Computed properties of LaRuRh (Imma)

This crystal was built from LaIrRh (Imma) by replacing Ir by Ru.

Our DFT code relaxed the cell in r2SCAN, with our DFT code's soft PAW datasets, plane waves to 500 eV, Gaussian smearing of 0.1 eV. A copy was also relaxed with the hybrid HSE06 (our DFT code), PBEsol (our DFT code) and the machine-learned potential PET-OMat-S.

Computing times, on virtual CPUs of a shared Intel Xeon server
Method | k-points | One run
r2SCAN (our DFT code) | 9×9×9 | 2.6 min on 1 CPU
PBEsol (our DFT code) | 9×9×9 | 3.3 min on 2 CPUs
OFR2 (VASP) | 9×9×9 | not given
r2SCAN (our DFT code, second run) | 9×9×9 | 2.5 min on 1 CPU
HSE06 (our DFT code) | 7×7×7 | 87 s on 6 CPUs
HISS (our DFT code) | 7×7×7 | 1.7 min on 6 CPUs
PET-OMat-S | n/a | under 1 s on 1 CPU
PBEsol+DMFT (w2dynamics) | 8×8×8 | not given
One run is the wall time to compute the 6-atom cell from scratch, at fixed geometry with those k-points, plus any analysis of its bands, orbitals and charges, which differs between methods. DMFT's k-points and times are for primitive cells, which can have fewer atoms, and one run covers its bands and all the iterations of its loop.

HSE06 tends to make a metal's bands too wide and its moments too large, so a GGA is often nearer to measurement. The density of states is a broadened average over interpolated bands, and can be 20% or more from the value at the Fermi level itself.

Orthorhombic, Imma (No. 74), with a = 4.933 Å, b = 5.566 Å, c = 8.249 Å
Rh 4a (0, 0, 0)
La 4e (0, 1/4, 0.623)
Ru 4c (1/4, 1/4, 1/4)

Formation energy (eV/atom): r2SCAN gives −0.447, HSE06 gives −0.513, PBEsol gives −0.386, PET-OMat-S gives −0.405
Volume per atom (Å³): r2SCAN gives 18.87, HSE06 gives 18.68, PBEsol gives 18.30, PET-OMat-S gives 19.11
Bulk modulus (GPa): PBEsol gives 155, PET-OMat-S gives 133
Density of states at E_F (states/eV per atom): r2SCAN gives 0.71, HSE06 gives 0.49, PBEsol gives 0.79
Shear modulus (GPa): PBEsol gives 47, PET-OMat-S gives 43
Debye temperature from elasticity (K): PBEsol gives 270, PET-OMat-S gives 259
Highest phonon at Γ (cm⁻¹): r2SCAN gives 251, HSE06 gives 264, PBEsol gives 260, PET-OMat-S gives 226

It has no band gap in r2SCAN, and the states at the Fermi level are mainly Ru d and Rh d. It has none in HSE06 or HISS either. Dynamical mean-field theory (PBEsol+DMFT in w2dynamics; U = 4.5 eV and J = 0.67 eV on Rh d; U = 4.7 eV and J = 0.62 eV on Ru d; no 4f states) describes the paramagnet at 600 K. Such results depend on U and J. The paramagnet is a Fermi liquid. It has a mass enhancement of 1.2 and no large unscreened d moment.

At 0 K, r2SCAN finds no imaginary vibration at the zone centre.